Relaxed structures: MnInAl

Biaxial strain was applied to MnInAl in the (010) plane. Positive strain is tensile. Indices refer to the conventional cell of the ordered crystal (Fmmm). On the tetragonal axes of the simpler crystal in which Al and In aren't told apart, (010) is of the type {100}. The atoms and the rest of the lattice relaxed, so that the only stress is the imposed one.

MnInAl (Fmmm), -0.8% biaxial strain in the (010) plane, spin-polarized, relaxed in PBEsol (VASP):
{"group": "Fmmm", "cell": {"a": 5.487, "b": 8.435, "c": 9.072}, "sites": [["Al", "8i", 0, 0, 0.2629], ["In", "8h", 0, 0.2253, 0], ["Mn", "8f", 0.25, 0.25, 0.25]]}

MnInAl (Fmmm), -1.6% biaxial strain in the (010) plane, spin-polarized, relaxed in PBEsol (VASP):
{"group": "Fmmm", "cell": {"a": 5.443, "b": 8.456, "c": 8.999}, "sites": [["Al", "8i", 0, 0, 0.2684], ["In", "8h", 0, 0.2158, 0], ["Mn", "8f", 0.25, 0.25, 0.25]]}

MnInAl (Fmmm), -2.4% biaxial strain in the (010) plane, spin-polarized, relaxed in PBEsol (VASP):
{"group": "Fmmm", "cell": {"a": 5.399, "b": 8.477, "c": 8.926}, "sites": [["Al", "8i", 0, 0, 0.2735], ["In", "8h", 0, 0.2077, 0], ["Mn", "8f", 0.25, 0.25, 0.25]]}

MnInAl (Fmmm), -2.4% biaxial strain in the (010) plane, other dimensions held, spin-polarized, relaxed in PBEsol (VASP):
{"group": "Fmmm", "cell": {"a": 5.399, "b": 8.414, "c": 8.926}, "sites": [["Al", "8i", 0, 0, 0.274], ["In", "8h", 0, 0.2076, 0], ["Mn", "8f", 0.25, 0.25, 0.25]]}
